Relaxed structures: InBi

Films of InBi with (11-20) faces were cut to different thicknesses. Each has the bulk's composition, and bare surfaces. The in-plane lattice was held at the bulk's, and all atoms relaxed.

The (11-20) surface of InBi (P63mc), 4.7 Å film, relaxed in r2SCAN (VASP):
8
Lattice="7.8429 0 0 0 8.2561 0 0 0 15.3734" pbc="T T F"
Bi 5.053 1.239 6.166
Bi 1.131 7.017 6.166
In 7.686 1.077 7.374
In 3.765 7.179 7.374
In 3.765 3.051 7.999
In 7.686 5.205 7.999
Bi 1.131 2.889 9.207
Bi 5.053 5.367 9.207

The (11-20) surface of InBi (P63mc), 4.7 Å film, relaxed in PBEsol (GPAW):
8
Lattice="7.768 0 0 0 8.1882 0 0 0 15.3734" pbc="T T F"
Bi 5.007 1.205 6.167
Bi 1.123 6.984 6.167
In 7.611 1.085 7.392
In 3.727 7.103 7.392
In 3.727 3.009 7.982
In 7.611 5.179 7.982
Bi 1.123 2.89 9.206
Bi 5.007 5.299 9.206

The (11-20) surface of InBi (P63mc), 7.1 Å film, relaxed in r2SCAN (VASP):
12
Lattice="7.8429 0 0 0 8.2561 0 0 0 17.7468" pbc="T T F"
Bi 4.921 1.554 6.223
Bi 0.999 6.702 6.223
In 7.657 0.971 7.013
In 3.735 7.285 7.013
In 4.103 2.527 8.873
Bi 1.117 2.836 8.873
Bi 5.039 5.42 8.873
In 0.181 5.729 8.873
In 7.657 0.971 10.734
In 3.735 7.285 10.734
Bi 4.921 1.554 11.524
Bi 0.999 6.702 11.524

The (11-20) surface of InBi (P63mc), 7.1 Å film, relaxed in PBEsol (GPAW):
12
Lattice="7.768 0 0 0 8.1882 0 0 0 17.7468" pbc="T T F"
Bi 4.873 1.535 6.236
Bi 0.989 6.653 6.236
In 7.584 0.965 7.05
In 3.7 7.223 7.05
In 4.061 2.473 8.873
Bi 1.111 2.84 8.873
Bi 4.995 5.348 8.873
In 0.177 5.716 8.873
In 7.584 0.965 10.696
In 3.7 7.223 10.696
Bi 4.873 1.535 11.51
Bi 0.989 6.653 11.51

The (11-20) surface of InBi (P63mc), 9.5 Å film, relaxed in r2SCAN (VASP):
16
Lattice="7.8429 0 0 0 8.2561 0 0 0 20.1202" pbc="T T F"
Bi 4.909 1.501 6.216
Bi 0.987 6.755 6.216
In 7.6 0.946 7.133
In 3.678 7.31 7.133
In 4.042 2.607 8.779
In 0.12 5.649 8.779
Bi 1.085 2.836 8.894
Bi 5.007 5.42 8.894
Bi 5.007 1.292 11.226
Bi 1.085 6.964 11.226
In 0.12 1.521 11.341
In 4.042 6.735 11.341
In 3.678 3.182 12.987
In 7.6 5.074 12.987
Bi 0.987 2.627 13.904
Bi 4.909 5.629 13.904

The (11-20) surface of InBi (P63mc), 9.5 Å film, relaxed in PBEsol (GPAW):
16
Lattice="7.768 0 0 0 8.1882 0 0 0 20.1202" pbc="T T F"
Bi 4.86 1.481 6.243
Bi 0.976 6.708 6.243
In 7.526 0.941 7.179
In 3.642 7.247 7.179
In 4.003 2.552 8.799
In 0.119 5.636 8.799
Bi 1.078 2.843 8.898
Bi 4.962 5.345 8.898
Bi 4.962 1.251 11.222
Bi 1.078 6.937 11.222
In 0.119 1.542 11.321
In 4.003 6.646 11.321
In 3.642 3.153 12.942
In 7.526 5.035 12.942
Bi 0.976 2.614 13.877
Bi 4.86 5.575 13.877
